Relaxed structures: TbOF

In TbOF, every Tb atom was replaced by Lu or Bi. Each began in the structure of TbOF, and the atoms and the lattice relaxed within its symmetry.

TbOF (R-3m), spin-polarized, relaxed in PBEsol (VASP):
{"group": "R-3m", "cell": {"a": 3.8, "c": 19.1}, "sites": [["F", "6c", 0, 0, 0.3703], ["O", "6c", 0, 0, 0.1223], ["Tb", "6c", 0, 0, 0.2409]]}

LuOF (R-3m), relaxed in PBEsol (VASP):
{"group": "R-3m", "cell": {"a": 3.716, "c": 18.559}, "sites": [["F", "6c", 0, 0, 0.3694], ["Lu", "6c", 0, 0, 0.2409], ["O", "6c", 0, 0, 0.1212]]}

BiOF (R-3m), relaxed in PBEsol (VASP):
{"group": "R-3m", "cell": {"a": 3.966, "c": 20.17}, "sites": [["Bi", "6c", 0, 0, 0.2393], ["F", "6c", 0, 0, 0.3779], ["O", "6c", 0, 0, 0.128]]}

LuOF (R-3m), held on the lattice of TbOF, relaxed in PBEsol (VASP):
{"group": "R-3m", "cell": {"a": 3.8, "c": 19.102}, "sites": [["F", "6c", 0, 0, 0.3711], ["Lu", "6c", 0, 0, 0.2394], ["O", "6c", 0, 0, 0.1224]]}
